Crystal record: Ta3NbC3 (R3m)

The starting structure is that of Ta4C3 (R3m), with 1/4 of the Ta replaced by Nb in one ordered arrangement.

PBEsol: plane-wave DFT (VASP), gave the structure
PET-OMat-S: machine-learned potential, relaxed for itself
r2SCAN: meta-GGA DFT (VASP), relaxed for itself

Computing times, on virtual CPUs of a shared server
Method | k-points | Work | Runs | Total CPU time
PBEsol (VASP) | 6×6×6 to 13×13×13 | 3 cells of 7 to 28 atoms, relaxed | 25 | 10 h
r2SCAN (VASP) | 11×11×11 or 13×13×13 | 2 cells of 7 to 14 atoms, relaxed | 8 | 12 h
PET-OMat-S | n/a | 3 cells of 7 to 28 atoms, relaxed, some with phonons and elastic constants | 80 | 0.8 min
This crystal was computed as one of a series. A total includes any relaxation, mostly from another method's geometry, and further runs for band edges, spin states, other properties or references, whose cells and meshes can differ.

The density of states is a broadened average over interpolated bands, and can be 20% or more from the value at the Fermi level itself. The formation energy's elemental references include diamond-cubic C.

The crystal is trigonal, R3m (No. 160, hexagonal axes), with a = 3.109 Å, c = 30.483 Å. Its sites are C 3a (0, 0, 0.4968), 3a (0, 0, 0.0042), 3a (0, 0, 0.9158); Nb 3a (0, 0, 0.2054); Ta 3a (0, 0, 0.6266), 3a (0, 0, 0.3756), 3a (0, 0, 0.7906).

Property | Method and value
Formation energy (eV/atom) | PBEsol gives −0.618, PET-OMat-S gives −0.575
Bulk modulus (GPa) | PET-OMat-S gives 261
Density of states within 0.4 eV of E_F (states/eV per atom) | PBEsol gives 0.33, r2SCAN gives 0.29

At 0 K, PET-OMat-S finds no imaginary vibration in a supercell of 28 atoms.